Ru2FeNiSi8 (R3m)

This crystal was modelled from Ru2CoNiSi8 (R3m; itself made from CoSi2 by substitution) by replacing Co by Fe.

We optimised the atoms and lattice with plane-wave PBE, keeping the symmetry. For comparison we relaxed it with the machine-learned potential SevenNet-l3i5 and r2SCAN.

Computing times, on virtual CPUs of a shared Intel Xeon (Granite Rapids) server
Method | k-points | One run
PBE | 10×10×10 | 2.4 min on 2 CPUs
r2SCAN | 10×10×10 | 4.4 min on 2 CPUs
SevenNet-l3i5 | n/a | under 1 s on 1 CPU
One run is the wall time to compute the 12-atom cell from scratch, at fixed geometry with those k-points, plus any analysis of its bands, orbitals and charges, which differs between methods.

A machine-learned potential finds that this structure, once disturbed, distorts and gains at least 28 meV per atom. The density of states is a broadened average over interpolated bands, and can be 20% or more from the value at the Fermi level itself. The properties listed below are for a state with no moment on Fe or Ni.

The crystal is trigonal, R3m (No. 160, hexagonal axes), with a = 3.830 Å, c = 40.058 Å. Its sites are Si 3a (0, 0, 0.0562), 3a (0, 0, 0.6840), 3a (0, 0, 0.8086), 3a (0, 0, 0.4410), 3a (0, 0, 0.5658), 3a (0, 0, 0.1970), 3a (0, 0, 0.3109), 3a (0, 0, 0.9372); Fe 3a (0, 0, 0.2540); Ni 3a (0, 0, 0.9975); Ru 3a (0, 0, 0.7455), 3a (0, 0, 0.5024).

Formation energy (eV/atom): PBE gives −0.310, SevenNet-l3i5 gives −0.410, r2SCAN gives −0.272
Volume per atom (Å³): PBE gives 14.13, SevenNet-l3i5 gives 13.91, r2SCAN gives 13.80
Bulk modulus (GPa): SevenNet-l3i5 gives 149
Density of states within 0.4 eV of E_F (states/eV per atom): PBE gives 0.46, r2SCAN gives 0.41

It has no band gap in PBE.

At 0 K, SevenNet-l3i5 finds it unstable, with imaginary vibration in a supercell of 48 atoms (down to 89i cm⁻¹).